Relaxed structures: HfSSe

Superlattices of HfSSe and HfSTe were built with (100) interfaces. Each has n planes of Se and then n of Te, and n was varied. Indices refer to the conventional cell of the ordered crystal (C2/m). On the hexagonal axes of the simpler crystal in which S and Se aren't told apart, (100) is of the type {0001}. Each stands free: its atoms and lattice relaxed, so the two kinds of layer share one in-plane lattice. The two pure crystals are given unstrained, in the same structure.

HfSSe (C2/m), relaxed in rev-vdW-DF2 (VASP):
{"group": "C2/m", "cell": {"a": 13.592, "b": 3.671, "c": 6.355, "beta": 116.95}, "sites": [["Hf", "2a", 0, 0, 0], ["Hf", "2d", 0, 0.5, 0.5], ["S", "4i", 0.1171, 0, 0.7811], ["Se", "4i", 0.1336, 0.5, 0.2951]]}

Hf2S2TeSe (Cm), 1 + 1 superlattice, relaxed in rev-vdW-DF2 (VASP):
{"group": "Cm", "cell": {"a": 14.043, "b": 3.699, "c": 6.425, "beta": 115.0}, "sites": [["Hf", "2a", 0.0035, 0.5, 0.4999], ["Hf", "2a", 0.0058, 0, 0.0093], ["S", "2a", 0.1119, 0, 0.7728], ["S", "2a", 0.3936, 0.5, 0.2342], ["Se", "2a", 0.1309, 0.5, 0.2848], ["Te", "2a", 0.3543, 0, 0.699]]}

Hf2S2TeSe (P2/m), 2 + 2 superlattice, relaxed in rev-vdW-DF2 (VASP):
{"group": "P2/m", "cell": {"a": 6.422, "b": 3.678, "c": 12.798, "beta": 92.18}, "sites": [["Hf", "1a", 0, 0, 0], ["Hf", "1c", 0, 0, 0.5], ["Hf", "1e", 0.5, 0.5, 0], ["Hf", "1h", 0.5, 0.5, 0.5], ["S", "2m", 0.3397, 0, 0.1097], ["S", "2n", 0.1611, 0.5, 0.3916], ["Se", "2n", 0.1561, 0.5, 0.8733], ["Te", "2m", 0.3454, 0, 0.6504]]}

HfSTe (C2/m), relaxed in r2SCAN+D3(BJ) (VASP):
{"group": "C2/m", "cell": {"a": 14.345, "b": 3.755, "c": 6.524, "beta": 112.09}, "sites": [["Hf", "2a", 0, 0, 0], ["Hf", "2d", 0, 0.5, 0.5], ["S", "4i", 0.1, 0, 0.7521], ["Te", "4i", 0.141, 0.5, 0.2814]]}

HfSTe (C2/m), relaxed in rev-vdW-DF2 (VASP):
{"group": "C2/m", "cell": {"a": 14.248, "b": 3.718, "c": 6.497, "beta": 111.98}, "sites": [["Hf", "2a", 0, 0, 0], ["Hf", "2d", 0, 0.5, 0.5], ["S", "4i", 0.1029, 0, 0.7541], ["Te", "4i", 0.1444, 0.5, 0.2839]]}
